Relaxed structures: LaAu2CdGa2

A uniaxial stress strained LaAu2CdGa2 along [0001]. Positive strain is tensile. The atoms and the rest of the lattice relaxed, so that the only stress is the imposed one.

LaAu2CdGa2 (P-3m1), relaxed in r2SCAN (VASP):
{"group": "P-3m1", "cell": {"a": 4.472, "c": 7.317}, "sites": [["Au", "2d", "1/3", "2/3", 0.2995], ["Cd", "1b", 0, 0, 0.5], ["Ga", "2d", "1/3", "2/3", 0.7248], ["La", "1a", 0, 0, 0]]}

LaAu2CdGa2 (P-3m1), -1.5% uniaxial strain along [0001], relaxed in r2SCAN (VASP):
{"group": "P-3m1", "cell": {"a": 4.489, "c": 7.207}, "sites": [["Au", "2d", "1/3", "2/3", 0.2987], ["Cd", "1b", 0, 0, 0.5], ["Ga", "2d", "1/3", "2/3", 0.7234], ["La", "1a", 0, 0, 0]]}

LaAu2CdGa2 (P-3m1), -1.5% uniaxial strain along [0001], relaxed in PBEsol (GPAW):
{"group": "P-3m1", "cell": {"a": 4.49, "c": 7.0}, "sites": [["Au", "2d", "1/3", "2/3", 0.3003], ["Cd", "1b", 0, 0, 0.5], ["Ga", "2d", "1/3", "2/3", 0.7268], ["La", "1a", 0, 0, 0]]}

LaAu2CdGa2 (P-3m1), +1.5% uniaxial strain along [0001], relaxed in r2SCAN (VASP):
{"group": "P-3m1", "cell": {"a": 4.455, "c": 7.427}, "sites": [["Au", "2d", "1/3", "2/3", 0.2999], ["Cd", "1b", 0, 0, 0.5], ["Ga", "2d", "1/3", "2/3", 0.7261], ["La", "1a", 0, 0, 0]]}

LaAu2CdGa2 (P-3m1), +1.5% uniaxial strain along [0001], relaxed in PBEsol (GPAW):
{"group": "P-3m1", "cell": {"a": 4.454, "c": 7.213}, "sites": [["Au", "2d", "1/3", "2/3", 0.3029], ["Cd", "1b", 0, 0, 0.5], ["Ga", "2d", "1/3", "2/3", 0.7276], ["La", "1a", 0, 0, 0]]}

LaAu2CdGa2 (P-3m1), +3% uniaxial strain along [0001], relaxed in r2SCAN (VASP):
{"group": "P-3m1", "cell": {"a": 4.44, "c": 7.537}, "sites": [["Au", "2d", "1/3", "2/3", 0.3005], ["Cd", "1b", 0, 0, 0.5], ["Ga", "2d", "1/3", "2/3", 0.7285], ["La", "1a", 0, 0, 0]]}

LaAu2CdGa2 (P-3m1), +3% uniaxial strain along [0001], relaxed in PBEsol (GPAW):
{"group": "P-3m1", "cell": {"a": 4.437, "c": 7.32}, "sites": [["Au", "2d", "1/3", "2/3", 0.3046], ["Cd", "1b", 0, 0, 0.5], ["Ga", "2d", "1/3", "2/3", 0.7294], ["La", "1a", 0, 0, 0]]}

LaAu2CdGa2 (P-3m1), +3% uniaxial strain along [0001], other dimensions held, relaxed in r2SCAN (VASP):
{"group": "P-3m1", "cell": {"a": 4.472, "c": 7.537}, "sites": [["Au", "2d", "1/3", "2/3", 0.2993], ["Cd", "1b", 0, 0, 0.5], ["Ga", "2d", "1/3", "2/3", 0.7269], ["La", "1a", 0, 0, 0]]}

LaAu2CdGa2 (P-3m1), +3% uniaxial strain along [0001], other dimensions held, relaxed in PBEsol (GPAW):
{"group": "P-3m1", "cell": {"a": 4.472, "c": 7.32}, "sites": [["Au", "2d", "1/3", "2/3", 0.3031], ["Cd", "1b", 0, 0, 0.5], ["Ga", "2d", "1/3", "2/3", 0.7273], ["La", "1a", 0, 0, 0]]}
